Relaxed structures: LiNbO3

One point defect at a time was put into LiNbO3: Nb-on-Li antisite; Nb vacancy. The perfect cell has 40 atoms. Its lattice was held, and the atoms relaxed.

A neutral Nb vacancy in LiNbO3 (R-3), 40-atom cell, spin-polarized, relaxed in PBE (VASP):
{"group": "R3", "cell": {"a": 10.484, "c": 14.426}, "sites": [["Li", "3a", 0, 0, 0.32], ["Li", "3a", 0, 0, 0.6373], ["Li", "9b", 0.007, 0.512, 0.359], ["Li", "9b", 0.1573, 0.338, 0.9721], ["Nb", "3a", 0, 0, 0.8622], ["Nb", "9b", 0.002, 0.4924, 0.1461], ["Nb", "9b", 0.0132, 0.5251, 0.8577], ["O", "9b", 0.0016, 0.8353, 0.2526], ["O", "9b", 0.0128, 0.6678, 0.0947], ["O", "9b", 0.0141, 0.8262, 0.5761], ["O", "9b", 0.0204, 0.351, 0.2407], ["O", "9b", 0.0246, 0.2258, 0.0869], ["O", "9b", 0.151, 0.4757, 0.0823], ["O", "9b", 0.1573, 0.0137, 0.7601], ["O", "9b", 0.1763, 0.1456, 0.9172]]}
